Relaxed structures: GaAlP2

One point defect at a time was put into GaAlP2: Al vacancy; P-on-Al antisite; Ga-on-P antisite. The perfect cell has 32 atoms. Its lattice was held, and the atoms relaxed.

A neutral Ga-on-P antisite in GaAlP2 (P-4m2), 32-atom cell, spin-polarized, relaxed in PBEsol (VASP):
{"group": "Fmm2", "cell": {"a": 15.436, "b": 15.436, "c": 10.9}, "sites": [["Al", "8d", 0.126, 0, 0.3755], ["Al", "8d", 0.1265, 0, 0.8639], ["Al", "16e", 0.125, 0.2489, 0.8771], ["Ga", "4a", 0, 0, 0.0073], ["Ga", "8c", 0, 0.1243, 0.6229], ["Ga", "8c", 0, 0.1279, 0.1305], ["Ga", "16e", 0.2483, 0.1255, 0.1243], ["P", "4a", 0, 0, 0.499], ["P", "8b", 0.25, 0.25, 0.0005], ["P", "8c", 0, 0.2495, 0.5016], ["P", "8d", 0.2471, 0, 0.0002], ["P", "16e", 0.1254, 0.1267, 0.7461], ["P", "16e", 0.1261, 0.1264, 0.2533]]}
